Ca3Hf3Cd2C2 (P-4m2)

This crystal was derived from Ca3Hf3Sn2C2 (P-4m2; itself made from Lu3SnC by substitution) by replacing Sn by Cd.

Method
The geometry is from r2SCAN (VASP, 520 eV cutoff) under symmetry constraints. Single-point runs followed with WC (GPAW). Values from PBEsol (VASP) and the machine-learned potential PET-MAD-S 1.6 follow a separate relaxation.

Computing times, on virtual CPUs of a shared Intel Xeon server
Method | k-points | One run
r2SCAN (VASP) | 7×7×4 | not given
PBEsol (VASP) | 7×7×4 | not given
WC (GPAW) | 7×7×4 | 4.4 min on 2 CPUs
SCAN (VASP) | 7×7×4 | not given
PET-MAD-S 1.6 | n/a | under 1 s on 1 CPU
One run is the wall time to compute the 10-atom cell from scratch, at fixed geometry with those k-points, plus any analysis of its bands, orbitals and charges, which differs between methods.

The formation energy's elemental references include diamond-cubic C. The density of states is a broadened average over interpolated bands, and can be 20% or more from the value at the Fermi level itself.

Properties
Property | r2SCAN | PBEsol | PET-MAD-S 1.6 | WC
Formation energy (eV/atom) | −0.144 | −0.077 | −0.147 | n/a
Volume per atom (Å³) | 21.20 | 20.63 | 20.89 | n/a
Density of states at E_F (states/eV per atom) | 0.76 | 0.86 | n/a | 0.86

It has no band gap in r2SCAN.

Stability
At 0 K, PET-MAD-S 1.6 finds it unstable, with imaginary vibration at the zone centre (down to 76i cm⁻¹).

Structure
The crystal is tetragonal (P-4m2). Its primitive cell in extended XYZ format, in Å:
10
Lattice="4.6732 0 0 0 4.6732 0 0 0 9.7052" pbc="T T T"
C 2.337 2.337 2.18
C 2.337 2.337 7.525
Ca 0 2.337 2.421
Ca 2.337 0 7.284
Ca 2.337 2.337 4.853
Cd 0 0 0
Cd 0 0 4.853
Hf 2.337 0 2.211
Hf 2.337 2.337 0
Hf 0 2.337 7.494